Relaxed structures: W3MoSi8

In W3MoSi8, every Mo atom was replaced by Ti, Nb or Ta. Each began in the structure of W3MoSi8, and the atoms and the lattice relaxed within its symmetry.

W3TiSi8 (P4/mmm), relaxed in PBEsol:
{"group": "P4/mmm", "cell": {"a": 3.193, "c": 15.835}, "sites": [["Si", "2g", 0, 0, 0.1674], ["Si", "2g", 0, 0, 0.3337], ["Si", "2h", 0.5, 0.5, 0.085], ["Si", "2h", 0.5, 0.5, 0.4176], ["Ti", "1a", 0, 0, 0], ["W", "1b", 0, 0, 0.5], ["W", "2h", 0.5, 0.5, 0.2527]]}

W3TiSi8 (P4/mmm), relaxed in r2SCAN+SOC:
{"group": "P4/mmm", "cell": {"a": 3.203, "c": 15.82}, "sites": [["Si", "2g", 0, 0, 0.168], ["Si", "2g", 0, 0, 0.3338], ["Si", "2h", 0.5, 0.5, 0.0857], ["Si", "2h", 0.5, 0.5, 0.4179], ["Ti", "1a", 0, 0, 0], ["W", "1b", 0, 0, 0.5], ["W", "2h", 0.5, 0.5, 0.2531]]}

W3TaSi8 (P4/mmm), relaxed in PBEsol:
{"group": "P4/mmm", "cell": {"a": 3.212, "c": 15.819}, "sites": [["Si", "2g", 0, 0, 0.1696], ["Si", "2g", 0, 0, 0.3343], ["Si", "2h", 0.5, 0.5, 0.0863], ["Si", "2h", 0.5, 0.5, 0.4179], ["Ta", "1a", 0, 0, 0], ["W", "1b", 0, 0, 0.5], ["W", "2h", 0.5, 0.5, 0.2532]]}

W3TaSi8 (P4/mmm), relaxed in r2SCAN+SOC:
{"group": "P4/mmm", "cell": {"a": 3.222, "c": 15.786}, "sites": [["Si", "2g", 0, 0, 0.17], ["Si", "2g", 0, 0, 0.3343], ["Si", "2h", 0.5, 0.5, 0.0862], ["Si", "2h", 0.5, 0.5, 0.4182], ["Ta", "1a", 0, 0, 0], ["W", "1b", 0, 0, 0.5], ["W", "2h", 0.5, 0.5, 0.2533]]}
